Relaxed structures: Zr5Cu3

One point defect at a time was put into Zr5Cu3: Cu vacancy (12-fold site); Zr vacancy (site 3 of 3); H interstitial. The perfect cell has 32 atoms. Its lattice was held, and the atoms relaxed.

A neutral Cu vacancy (12-fold site) in Zr5Cu3 (P4/mmm), 32-atom cell, relaxed in r2SCAN (doubtful: the cells may differ in a second way, such as a distortion that only some of them made, so their differences needn't come from the stated change):
{"group": "I4/mmm", "cell": {"a": 6.419, "c": 29.175}, "sites": [["Cu", "2b", 0, 0, 0.5], ["Cu", "4c", 0, 0.5, 0], ["Cu", "16m", 0.2197, 0.2197, 0.3062], ["Zr", "4d", 0, 0.5, 0.25], ["Zr", "4e", 0, 0, 0.1339], ["Zr", "4e", 0, 0, 0.2423], ["Zr", "4e", 0, 0, 0.3711], ["Zr", "8g", 0, 0.5, 0.1335], ["Zr", "16m", 0.2447, 0.2447, 0.0582]]}

A neutral Cu vacancy (12-fold site) in Zr5Cu3 (P4/mmm), 32-atom cell, relaxed in PBEsol (doubtful: the cells may differ in a second way, such as a distortion that only some of them made, so their differences needn't come from the stated change):
{"group": "I4/mmm", "cell": {"a": 6.361, "c": 28.783}, "sites": [["Cu", "2b", 0, 0, 0.5], ["Cu", "4c", 0, 0.5, 0], ["Cu", "16m", 0.2209, 0.2209, 0.3074], ["Zr", "4d", 0, 0.5, 0.25], ["Zr", "4e", 0, 0, 0.1343], ["Zr", "4e", 0, 0, 0.2424], ["Zr", "4e", 0, 0, 0.372], ["Zr", "8g", 0, 0.5, 0.1332], ["Zr", "16m", 0.2438, 0.2438, 0.0579]]}

A neutral Zr vacancy (site 3 of 3) in Zr5Cu3 (P4/mmm), 32-atom cell, relaxed in r2SCAN:
{"group": "I4mm", "cell": {"a": 6.419, "c": 29.175}, "sites": [["Cu", "2a", 0, 0, 0.1966], ["Cu", "2a", 0, 0, 0.3086], ["Cu", "2a", 0, 0, 0.6908], ["Cu", "2a", 0, 0, 0.81], ["Cu", "4b", 0, 0.5, 0.1938], ["Cu", "4b", 0, 0.5, 0.3101], ["Cu", "8c", 0.2113, 0.2113, 0.4923], ["Zr", "2a", 0, 0, 0.0556], ["Zr", "2a", 0, 0, 0.5608], ["Zr", "2a", 0, 0, 0.9442], ["Zr", "4b", 0, 0.5, 0.0565], ["Zr", "4b", 0, 0.5, 0.4428], ["Zr", "8c", 0.2467, 0.2467, 0.1332], ["Zr", "8c", 0.2473, 0.2473, 0.8692], ["Zr", "8c", 0.2483, 0.2483, 0.7518]]}

A neutral Zr vacancy (site 3 of 3) in Zr5Cu3 (P4/mmm), 32-atom cell, relaxed in PBEsol:
{"group": "I4mm", "cell": {"a": 6.361, "c": 28.783}, "sites": [["Cu", "2a", 0, 0, 0.1956], ["Cu", "2a", 0, 0, 0.3101], ["Cu", "2a", 0, 0, 0.6896], ["Cu", "2a", 0, 0, 0.8118], ["Cu", "4b", 0, 0.5, 0.1926], ["Cu", "4b", 0, 0.5, 0.3112], ["Cu", "8c", 0.2107, 0.2107, 0.4922], ["Zr", "2a", 0, 0, 0.0549], ["Zr", "2a", 0, 0, 0.5612], ["Zr", "2a", 0, 0, 0.9445], ["Zr", "4b", 0, 0.5, 0.0561], ["Zr", "4b", 0, 0.5, 0.4425], ["Zr", "8c", 0.2462, 0.2462, 0.1329], ["Zr", "8c", 0.248, 0.248, 0.7517], ["Zr", "8c", 0.2491, 0.2491, 0.8699]]}

A neutral H interstitial in Zr5Cu3 (P4/mmm), 32-atom cell, relaxed in r2SCAN (doubtful: the cells may differ in a second way, such as a distortion that only some of them made, so their differences needn't come from the stated change):
33
Lattice="0 6.4186 0 -6.4186 0 0 3.2093 3.2093 14.5877" pbc="T T T"
Zr -3.197 3.209 0.227
Cu -4.996 1.403 1.589
Cu -1.395 1.407 1.587
Cu -4.996 5.015 1.589
Cu -1.395 5.011 1.587
Zr 0.014 3.209 3.336
Zr -3.195 6.419 3.339
Zr -3.195 3.209 3.381
Zr 0.013 6.419 3.43
H 0.014 6.419 5.537
Zr -4.788 1.617 5.553
Zr -1.602 1.617 5.553
Zr -4.788 4.802 5.553
Zr -1.602 4.802 5.553
Cu -3.196 3.209 7.255
Cu 0.014 3.209 7.296
Cu -3.195 6.419 7.295
Cu 0.013 6.419 7.477
Zr -1.616 4.789 9.031
Zr 1.644 4.789 9.03
Zr -1.616 8.049 9.031
Zr 1.644 8.048 9.03
Zr 0.014 6.419 11.078
Zr -3.196 3.209 11.228
Zr 0.014 3.209 11.225
Zr -3.196 6.419 11.224
Cu -1.384 5.022 12.96
Cu 1.411 5.024 12.961
Cu -1.384 7.815 12.96
Cu 1.411 7.814 12.961
Zr -3.196 3.209 14.337
Zr 0.014 3.209 14.573
Zr -3.195 6.419 14.576

A neutral H interstitial in Zr5Cu3 (P4/mmm), 32-atom cell, relaxed in PBEsol (doubtful: the cells may differ in a second way, such as a distortion that only some of them made, so their differences needn't come from the stated change):
33
Lattice="0 6.3611 0 -6.3611 0 0 3.1806 3.1806 14.3917" pbc="T T T"
Zr -3.166 3.181 0.23
Cu -4.949 1.404 1.586
Cu -1.385 1.404 1.588
Cu -4.949 4.957 1.586
Cu -1.385 4.957 1.588
Zr -3.168 3.181 3.331
Zr 0.014 3.181 3.296
Zr -3.168 6.361 3.293
Zr 0.013 6.361 3.393
Zr -4.746 1.601 5.488
Zr -1.588 1.601 5.487
Zr -4.746 4.76 5.488
Zr -1.588 4.76 5.487
H 0.013 6.361 5.475
Cu -3.167 3.181 7.154
Cu 0.014 3.181 7.199
Cu -3.167 6.361 7.202
Cu 0.014 6.361 7.393
Zr -1.606 4.741 8.905
Zr 1.633 4.741 8.906
Zr -1.606 7.981 8.905
Zr 1.633 7.981 8.906
Zr 0.013 6.361 10.902
Zr -3.166 3.181 11.091
Zr 0.014 3.181 11.073
Zr -3.166 6.361 11.073
Cu -1.371 4.973 12.76
Cu 1.399 4.975 12.756
Cu -1.371 7.749 12.76
Cu 1.399 7.747 12.756
Zr -3.168 3.181 14.133
Zr 0.015 3.181 14.377
Zr -3.167 6.361 14.373
